Relaxed structures: CuZn2GaSe4

One point defect at a time was put into CuZn2GaSe4: Zn-on-Cu antisite; Zn vacancy (site 1 of 2); Zn vacancy (site 2 of 2). The perfect cell has 32 atoms. Its lattice was held, and the atoms relaxed.

CuZn2GaSe4 (R3m), relaxed in r2SCAN:
{"group": "R3m", "cell": {"a": 4.014, "c": 39.019}, "sites": [["Cu", "3a", 0, 0, 0.9988], ["Ga", "3a", 0, 0, 0.7571], ["Se", "3a", 0, 0, 0.0665], ["Se", "3a", 0, 0, 0.3218], ["Se", "3a", 0, 0, 0.5707], ["Se", "3a", 0, 0, 0.82], ["Zn", "3a", 0, 0, 0.2606], ["Zn", "3a", 0, 0, 0.5098]]}

CuZn2GaSe4 (R3m), relaxed in r2SCAN+D4:
{"group": "R3m", "cell": {"a": 3.996, "c": 38.823}, "sites": [["Cu", "3a", 0, 0, 0.9992], ["Ga", "3a", 0, 0, 0.7569], ["Se", "3a", 0, 0, 0.0661], ["Se", "3a", 0, 0, 0.3219], ["Se", "3a", 0, 0, 0.5708], ["Se", "3a", 0, 0, 0.8199], ["Zn", "3a", 0, 0, 0.2607], ["Zn", "3a", 0, 0, 0.5098]]}

A neutral Zn-on-Cu antisite in CuZn2GaSe4 (R3m), 32-atom cell, relaxed in r2SCAN:
{"group": "R3m", "cell": {"a": 8.027, "c": 39.019}, "sites": [["Cu", "9b", 0.169, 0.3379, 0.3315], ["Ga", "3a", 0, 0, 0.2427], ["Ga", "9b", 0.0041, 0.502, 0.2432], ["Se", "3a", 0, 0, 0.1798], ["Se", "3a", 0, 0, 0.4297], ["Se", "3a", 0, 0, 0.6782], ["Se", "3a", 0, 0, 0.9313], ["Se", "9b", 0.0001, 0.5001, 0.1802], ["Se", "9b", 0.001, 0.5005, 0.4295], ["Se", "9b", 0.0018, 0.5009, 0.9337], ["Se", "9b", 0.1701, 0.3402, 0.0124], ["Zn", "3a", 0, 0, 0.0036], ["Zn", "3a", 0, 0, 0.4907], ["Zn", "3a", 0, 0, 0.7389], ["Zn", "9b", 0.0003, 0.5002, 0.4905], ["Zn", "9b", 0.1669, 0.3337, 0.0737]]}

A neutral Zn-on-Cu antisite in CuZn2GaSe4 (R3m), 32-atom cell, relaxed in PBEsol:
{"group": "R3m", "cell": {"a": 7.972, "c": 38.77}, "sites": [["Cu", "9b", 0.1688, 0.3376, 0.3311], ["Ga", "3a", 0, 0, 0.2428], ["Ga", "9b", 0.0047, 0.5024, 0.2434], ["Se", "3a", 0, 0, 0.1795], ["Se", "3a", 0, 0, 0.4295], ["Se", "3a", 0, 0, 0.6779], ["Se", "3a", 0, 0, 0.9323], ["Se", "9b", 0.0001, 0.5, 0.18], ["Se", "9b", 0.0012, 0.5006, 0.4292], ["Se", "9b", 0.002, 0.501, 0.9347], ["Se", "9b", 0.1707, 0.3414, 0.0122], ["Zn", "3a", 0, 0, 0.0026], ["Zn", "3a", 0, 0, 0.4908], ["Zn", "3a", 0, 0, 0.739], ["Zn", "9b", 0.0005, 0.5002, 0.4905], ["Zn", "9b", 0.1667, 0.3335, 0.0738]]}

A neutral Zn vacancy (site 1 of 2) in CuZn2GaSe4 (R3m), 32-atom cell, relaxed in r2SCAN:
{"group": "R3m", "cell": {"a": 8.027, "c": 39.019}, "sites": [["Cu", "3a", 0, 0, 0.0057], ["Cu", "9b", 0.1674, 0.3348, 0.3403], ["Ga", "3a", 0, 0, 0.2389], ["Ga", "9b", 0.0018, 0.5009, 0.2402], ["Se", "3a", 0, 0, 0.1778], ["Se", "3a", 0, 0, 0.429], ["Se", "3a", 0, 0, 0.6729], ["Se", "3a", 0, 0, 0.932], ["Se", "9b", 0.0001, 0.5001, 0.6809], ["Se", "9b", 0.0018, 0.5009, 0.9317], ["Se", "9b", 0.0226, 0.5113, 0.4274], ["Se", "9b", 0.1674, 0.3349, 0.5124], ["Zn", "3a", 0, 0, 0.4893], ["Zn", "9b", 0.0177, 0.5089, 0.7449], ["Zn", "9b", 0.1679, 0.3358, 0.8201]]}

A neutral Zn vacancy (site 1 of 2) in CuZn2GaSe4 (R3m), 32-atom cell, relaxed in PBEsol:
{"group": "R3m", "cell": {"a": 7.972, "c": 38.77}, "sites": [["Cu", "3a", 0, 0, 0.0013], ["Cu", "9b", 0.1675, 0.335, 0.3348], ["Ga", "3a", 0, 0, 0.2408], ["Ga", "9b", 0.0016, 0.5008, 0.2414], ["Se", "3a", 0, 0, 0.1785], ["Se", "3a", 0, 0, 0.4286], ["Se", "3a", 0, 0, 0.678], ["Se", "3a", 0, 0, 0.9346], ["Se", "9b", 0.0001, 0.5, 0.6804], ["Se", "9b", 0.0004, 0.5002, 0.9348], ["Se", "9b", 0.0264, 0.5132, 0.427], ["Se", "9b", 0.1676, 0.3352, 0.5126], ["Zn", "3a", 0, 0, 0.4895], ["Zn", "9b", 0.0179, 0.509, 0.7447], ["Zn", "9b", 0.1683, 0.3367, 0.8203]]}

A neutral Zn vacancy (site 2 of 2) in CuZn2GaSe4 (R3m), 32-atom cell, relaxed in r2SCAN:
{"group": "R3m", "cell": {"a": 8.027, "c": 39.019}, "sites": [["Cu", "3a", 0, 0, 0.5032], ["Cu", "9b", 0.0003, 0.5001, 0.5023], ["Ga", "3a", 0, 0, 0.7389], ["Ga", "9b", 0.1691, 0.3381, 0.0708], ["Se", "3a", 0, 0, 0.1796], ["Se", "3a", 0, 0, 0.4321], ["Se", "3a", 0, 0, 0.6781], ["Se", "3a", 0, 0, 0.9345], ["Se", "9b", 0.0194, 0.5097, 0.6777], ["Se", "9b", 0.1668, 0.3336, 0.5132], ["Se", "9b", 0.1669, 0.3338, 0.7642], ["Se", "9b", 0.1675, 0.3351, 0.2634], ["Zn", "3a", 0, 0, 0.2426], ["Zn", "9b", 0.017, 0.5085, 0.992], ["Zn", "9b", 0.175, 0.35, 0.5763]]}

A neutral Zn vacancy (site 2 of 2) in CuZn2GaSe4 (R3m), 32-atom cell, relaxed in PBEsol:
{"group": "R3m", "cell": {"a": 7.972, "c": 38.77}, "sites": [["Cu", "3a", 0, 0, 0.5008], ["Cu", "9b", 0.0003, 0.5002, 0.4995], ["Ga", "3a", 0, 0, 0.7397], ["Ga", "9b", 0.1691, 0.3381, 0.0715], ["Se", "3a", 0, 0, 0.1792], ["Se", "3a", 0, 0, 0.4338], ["Se", "3a", 0, 0, 0.6782], ["Se", "3a", 0, 0, 0.9352], ["Se", "9b", 0.0241, 0.512, 0.6776], ["Se", "9b", 0.167, 0.334, 0.513], ["Se", "9b", 0.1671, 0.3342, 0.766], ["Se", "9b", 0.1676, 0.3352, 0.2634], ["Zn", "3a", 0, 0, 0.2424], ["Zn", "9b", 0.018, 0.509, 0.9925], ["Zn", "9b", 0.1748, 0.3497, 0.5762]]}

A neutral Zn vacancy (site 2 of 2) in CuZn2GaSe4 (R3m), 32-atom cell, relaxed in r2SCAN+D4:
{"group": "R3m", "cell": {"a": 7.993, "c": 38.823}, "sites": [["Cu", "3a", 0, 0, 0.5026], ["Cu", "9b", 0.0003, 0.5002, 0.5014], ["Ga", "3a", 0, 0, 0.7393], ["Ga", "9b", 0.169, 0.338, 0.0711], ["Se", "3a", 0, 0, 0.1793], ["Se", "3a", 0, 0, 0.4326], ["Se", "3a", 0, 0, 0.6783], ["Se", "3a", 0, 0, 0.9349], ["Se", "9b", 0.0209, 0.5104, 0.6778], ["Se", "9b", 0.1669, 0.3338, 0.5131], ["Se", "9b", 0.1669, 0.3339, 0.7647], ["Se", "9b", 0.1676, 0.3352, 0.2633], ["Zn", "3a", 0, 0, 0.2425], ["Zn", "9b", 0.0171, 0.5086, 0.9921], ["Zn", "9b", 0.1751, 0.3502, 0.5763]]}
